Computed properties of Sn5MoGe6 (P3m1)

Sn5MoGe6 was modelled from Sn5SiGe6 (P3m1; itself made from Ge by substitution) by replacing Si by Mo.

Method
r2SCAN: meta-GGA DFT (VASP), gave the structure
HSE06: hybrid DFT (VASP), at the r2SCAN geometry
PBEsol: plane-wave DFT (GPAW), relaxed for itself

Computing times, on virtual CPUs of a shared AMD EPYC server
Method | k-points | One run
r2SCAN (VASP) | 8×8×2 | not given
PBEsol (GPAW) | 8×8×2 | 3.7 min on 8 CPUs
mBEEF (VASP) | 8×8×2 | not given
HSE06 (VASP) | 8×8×2 | not given
PBEsol+DMFT (w2dynamics) | 10×10×2 | not given
One run is the wall time to compute the 12-atom cell from scratch, at fixed geometry with those k-points, plus any analysis of its bands, orbitals and charges, which differs between methods. HSE06 (VASP) takes its exact exchange from every second k-point along each axis. DMFT's k-points and times are for primitive cells, which can have fewer atoms, and one run covers its bands and all the iterations of its loop.

A machine-learned potential finds that this structure, once disturbed, distorts and gains at least 77 meV per atom. r2SCAN tends to overstate a metal's moments. HSE06 tends to make a metal's bands too wide and its moments too large, so a GGA is often nearer to measurement. The density of states is a broadened average over interpolated bands, and can be 20% or more from the value at the Fermi level itself. The spins were started parallel, and another order may lie lower. A review of the runs doubts the spin moment per atom, density of states and formation energy from mBEEF (VASP), as the run may have ended in a false, metastable or unconverged electronic or spin state.

Properties
Method | Formation energy (eV/atom) | Spin moment per atom (μB) | Volume per atom (Å³) | Density of states within 0.4 eV of E_F (states/eV per atom)
r2SCAN | 0.219 | 0.16 | 26.73 | 0.21
HSE06 | n/a | 0.16 | n/a | 0.14
PBEsol | 0.213 | 0.04 | 26.04 | 0.42

It has no band gap in r2SCAN, and the states at the Fermi level are mainly Mo d, Sn p and Ge p. It has none in HSE06 either. Dynamical mean-field theory (PBEsol+DMFT in w2dynamics; U = 3.2 eV and J = 0.53 eV on Mo d) describes the paramagnet at 600 K. Such results depend on U and J. The paramagnet is a metal whose quasiparticles are damped, so its mass enhancement is rough. It has a mass enhancement of 1.5 and unscreened d moments of up to 1.0 μB.

Stability
At 0 K, the machine-learned potential PET-OMat-S finds it unstable against strain. In r2SCAN it is unstable against its elements.

Structure
Trigonal, P3m1 (No. 156), with a = 4.277 Å, c = 20.245 Å
Mo 1b (1/3, 2/3, 0.6997)
Ge 1b (1/3, 2/3, 0.0384), 1b (1/3, 2/3, 0.1597), 1a (0, 0, 0.3915), 1a (0, 0, 0.5120), 1c (2/3, 1/3, 0.6724), 1a (0, 0, 0.8606)
Sn 1a (0, 0, 0.9930), 1c (2/3, 1/3, 0.2053), 1c (2/3, 1/3, 0.3455), 1b (1/3, 2/3, 0.5623), 1c (2/3, 1/3, 0.8094)